Relaxed structures: NaLiN2O6

In NaLiN2O6, one Li atom in 4 was replaced by Ca, Zn or Cd. All runs used one cell of 40 atoms, in which the atoms and the lattice relaxed.

Ca substituting for Li in NaLiN2O6 (R-3), 1 in 4, spin-polarized, relaxed in PBE (VASP):
{"group": "R-3", "cell": {"a": 9.991, "c": 16.66}, "sites": [["Ca", "3b", 0, 0, 0.5], ["Li", "9d", 0, 0.5, 0.5], ["N", "6c", 0, 0, 0.2423], ["N", "18f", 0.0086, 0.5065, 0.7546], ["Na", "3a", 0, 0, 0], ["Na", "9e", 0, 0.5, 0], ["O", "18f", 0.0144, 0.8804, 0.757], ["O", "18f", 0.0165, 0.3836, 0.756], ["O", "18f", 0.0278, 0.8226, 0.0882], ["O", "18f", 0.0451, 0.2077, 0.5822]]}

Zn substituting for Li in NaLiN2O6 (R-3), 1 in 4, spin-polarized, relaxed in PBE (VASP):
{"group": "R-3", "cell": {"a": 9.824, "c": 16.441}, "sites": [["Li", "9d", 0, 0.5, 0.5], ["N", "6c", 0, 0, 0.2424], ["N", "18f", 0.0025, 0.5024, 0.244], ["Na", "3a", 0, 0, 0], ["Na", "9e", 0, 0.5, 0], ["O", "18f", 0.0109, 0.376, 0.7578], ["O", "18f", 0.015, 0.879, 0.7572], ["O", "18f", 0.0323, 0.8158, 0.0886], ["O", "18f", 0.0428, 0.1921, 0.5789], ["Zn", "3b", 0, 0, 0.5]]}

Cd substituting for Li in NaLiN2O6 (R-3), 1 in 4, spin-polarized, relaxed in PBE (VASP):
{"group": "R-3", "cell": {"a": 9.946, "c": 16.695}, "sites": [["Cd", "3b", 0, 0, 0.5], ["Li", "9d", 0, 0.5, 0.5], ["N", "6c", 0, 0, 0.2414], ["N", "18f", 0.006, 0.5025, 0.7529], ["Na", "3a", 0, 0, 0], ["Na", "9e", 0, 0.5, 0], ["O", "18f", 0.0128, 0.8792, 0.7582], ["O", "18f", 0.0148, 0.3797, 0.7572], ["O", "18f", 0.0306, 0.823, 0.0892], ["O", "18f", 0.0471, 0.2046, 0.5869]]}
